Monoclinic Li5NiSi2O8 from first principles

The starting structure is Materials Project mp-753204.

Method
VASP relaxed the atoms and the lattice in PBE+U, with PBE PAW potentials (Li_sv, O, Si, Ni_pv), a 520 eV cutoff, Gaussian smearing of 0.05 eV, U = 6.2 eV on Ni d and 5×5×4 k-points along the computed cell's own vectors. r2SCAN was run once at that geometry, with no U, from the same starting spins. The spins are collinear and spin–orbit coupling is left out, so no moment has an orbital part. An atom's moment is the part within a sphere round it, so the atoms' moments needn't add up to the cell's. In a test, such moments on V to Ni lay typically 0.2 to 0.4 μB from measured ordered moments.

Computing times, on virtual CPUs of a shared Intel Xeon server
Method | k-points | Work | Runs | Total CPU time
PBE+U (VASP) | 5×5×4 | 1 cell of 16 atoms, relaxed | 8 | 53 min
r2SCAN (VASP) | 5×5×4 | 1 cell of 16 atoms, fixed geometry | 1 | 23 min
A total includes any relaxation, mostly from another method's geometry, and further runs for band edges, spin states, other properties or references, whose cells and meshes can differ.

The PBE+U formation energy is against the pure elements, each relaxed by the same method but with no U on Ni. It includes the fitted corrections of Wang et al. (2021) that the Materials Project uses: −0.687 eV for each O and −2.541 eV for each Ni. In a test on known compounds, such values lay typically 0.05 eV per atom from measured enthalpies, and over 0.18 in one case of ten. It doesn't show whether the crystal is stable against other compounds.

Structure
The crystal is monoclinic (C2). Its 16-atom cell in extended XYZ format, in Å:
16
Lattice="3.6646 -3.7076 0.0013 3.6646 3.7076 0.0013 -0.0268 0 6.268" pbc="T T T"
Li 5.932 -0.141 4.633
Li 3.665 1.437 0.001
Li 3.651 -1.252 3.135
Li 3.651 1.358 3.135
Li 1.371 -0.141 1.637
O 5.063 -0.065 0.209
O 5.104 0.024 2.92
O 3.988 -2.344 4.784
O 3.864 2.457 4.71
O 3.314 -2.344 1.487
O 3.439 2.457 1.561
O 2.24 -0.065 6.062
O 2.198 0.024 3.351
Si 6.025 -0.044 1.593
Si 1.278 -0.044 4.677
Ni 3.665 -1.318 0.001

Spin moments in μB, in the same order of atoms:
PBE+U: 0.00 0.00 0.00 0.00 0.00 0.14 0.02 0.19 0.02 0.19 0.02 0.14 0.02 0.00 0.00 2.10
r2SCAN: 0.00 0.00 0.00 0.00 0.00 0.17 0.02 0.22 0.02 0.22 0.02 0.17 0.02 0.00 0.00 1.96

Results
Net spin moment of the 16-atom cell: PBE+U gives 3.00 μB, r2SCAN gives 3.00 μB
Formation energy: PBE+U gives −2.514 eV/atom
Volume: PBE+U gives 10.65 Å³ per atom

In PBE+U the state given has parallel spins, and a gap at the computed k-points. Its spins started with sizes of 1 μB on Ni. The crystal was relaxed from a start with parallel spins. No other order was tried, so the true one is left open. The relaxation kept the symmetry of the atoms and their starting spins. Any distortions of under 0.02 Å were then averaged out.